VCr2MoN4 (Pmm2)

This crystal was derived from NbW2MoN4 (Pmm2; itself made from WN by substitution) by replacing W by Cr, then replacing Nb by V.

We optimised the atoms and lattice with plane-wave PBEsol in VASP, keeping the symmetry. For comparison we relaxed it with the machine-learned potential SevenNet-0.

Computing times, on virtual CPUs of a shared server
Method | k-points | One run
PBEsol (VASP) | 14×7×8 | 1.9 min on 2 CPUs
r2SCAN (VASP) | 14×7×8 | 5.2 min on 2 CPUs
SevenNet-0 | n/a | under 1 s on 1 CPU
One run is the wall time to compute the 8-atom cell from scratch, at fixed geometry with those k-points, plus any analysis of its bands, orbitals and charges, which differs between methods.

The properties listed below are for a state with no moment on Cr. The density of states is a broadened average over interpolated bands, and can be 20% or more from the value at the Fermi level itself.

The crystal is orthorhombic, Pmm2 (No. 25), with a = 2.723 Å, b = 5.300 Å, c = 4.714 Å. Its sites are N 2h (1/2, 0.255, 0.840), 2g (0, 0.257, 0.328); V 1d (1/2, 1/2, 0.503); Mo 1c (1/2, 0, 0.501); Cr 1a (0, 0, 0.996), 1b (0, 1/2, 0.997).

At 0 K, SevenNet-0 finds it unstable, with imaginary vibration in a supercell of 64 atoms (down to 71i cm⁻¹).

Property | PBEsol | SevenNet-0
Formation energy (eV/atom) | −0.856 | −0.574
Volume per atom (Å³) | 8.50 | 9.13
Bulk modulus (GPa) | n/a | 346
Density of states at E_F (states/eV per atom) | 0.52 | n/a

It has no band gap in PBEsol, and the states at the Fermi level are mainly Cr d and V d.